Relaxed structures: NiFe

In NiFe, one Fe atom in 16 was replaced by V, Nb or Ir. All runs used one cell of 32 atoms, in which the atoms and the lattice relaxed.

V substituting for Fe in NiFe (P4/mmm), 1 in 16, spin-polarized, relaxed in PBEsol (doubtful):
{"group": "I4/mmm", "cell": {"a": 9.863, "c": 7.093}, "sites": [["Fe", "2b", 0, 0, 0.5], ["Fe", "4c", 0, 0.5, 0], ["Fe", "8h", 0.249, 0.249, 0], ["Fe", "8i", 0, 0.2494, 0], ["Fe", "8j", 0, 0.2503, 0.5], ["Ni", "16k", 0.1251, 0.3749, 0.25], ["Ni", "16m", 0.1252, 0.1252, 0.2513], ["V", "2a", 0, 0, 0]]}

V substituting for Fe in NiFe (P4/mmm), 1 in 16, spin-polarized, relaxed in r2SCAN (doubtful):
{"group": "I4/mmm", "cell": {"a": 10.038, "c": 7.109}, "sites": [["Fe", "2b", 0, 0, 0.5], ["Fe", "4c", 0, 0.5, 0], ["Fe", "8h", 0.249, 0.249, 0], ["Fe", "8i", 0, 0.2501, 0], ["Fe", "8j", 0, 0.2505, 0.5], ["Ni", "16k", 0.1251, 0.3749, 0.25], ["Ni", "16m", 0.1251, 0.1251, 0.2515], ["V", "2a", 0, 0, 0]]}

Nb substituting for Fe in NiFe (P4/mmm), 1 in 16, spin-polarized, relaxed in PBEsol:
{"group": "I4/mmm", "cell": {"a": 9.91, "c": 7.123}, "sites": [["Fe", "2b", 0, 0, 0.5], ["Fe", "4c", 0, 0.5, 0], ["Fe", "8h", 0.2473, 0.2473, 0], ["Fe", "8i", 0, 0.2547, 0], ["Fe", "8j", 0, 0.2514, 0.5], ["Nb", "2a", 0, 0, 0], ["Ni", "16k", 0.1247, 0.3753, 0.25], ["Ni", "16m", 0.1271, 0.1271, 0.2559]]}

Nb substituting for Fe in NiFe (P4/mmm), 1 in 16, spin-polarized, relaxed in r2SCAN:
{"group": "I4/mmm", "cell": {"a": 10.085, "c": 7.133}, "sites": [["Fe", "2b", 0, 0, 0.5], ["Fe", "4c", 0, 0.5, 0], ["Fe", "8h", 0.247, 0.247, 0], ["Fe", "8i", 0, 0.2555, 0], ["Fe", "8j", 0, 0.2522, 0.5], ["Nb", "2a", 0, 0, 0], ["Ni", "16k", 0.1248, 0.3752, 0.25], ["Ni", "16m", 0.127, 0.127, 0.2558]]}

Ir substituting for Fe in NiFe (P4/mmm), 1 in 16, spin-polarized, relaxed in PBEsol:
{"group": "I4/mmm", "cell": {"a": 9.894, "c": 7.114}, "sites": [["Fe", "2b", 0, 0, 0.5], ["Fe", "4c", 0, 0.5, 0], ["Fe", "8h", 0.2494, 0.2494, 0.5], ["Fe", "8i", 0, 0.2529, 0], ["Fe", "8j", 0, 0.2511, 0.5], ["Ir", "2a", 0, 0, 0], ["Ni", "16k", 0.1247, 0.3753, 0.25], ["Ni", "16m", 0.1259, 0.1259, 0.2527]]}

Ir substituting for Fe in NiFe (P4/mmm), 1 in 16, spin-polarized, relaxed in r2SCAN:
{"group": "I4/mmm", "cell": {"a": 10.078, "c": 7.106}, "sites": [["Fe", "2b", 0, 0, 0.5], ["Fe", "4c", 0, 0.5, 0], ["Fe", "8h", 0.2496, 0.2496, 0.5], ["Fe", "8i", 0, 0.2517, 0], ["Fe", "8j", 0, 0.2508, 0.5], ["Ir", "2a", 0, 0, 0], ["Ni", "16k", 0.1249, 0.3751, 0.25], ["Ni", "16m", 0.1257, 0.1257, 0.2524]]}
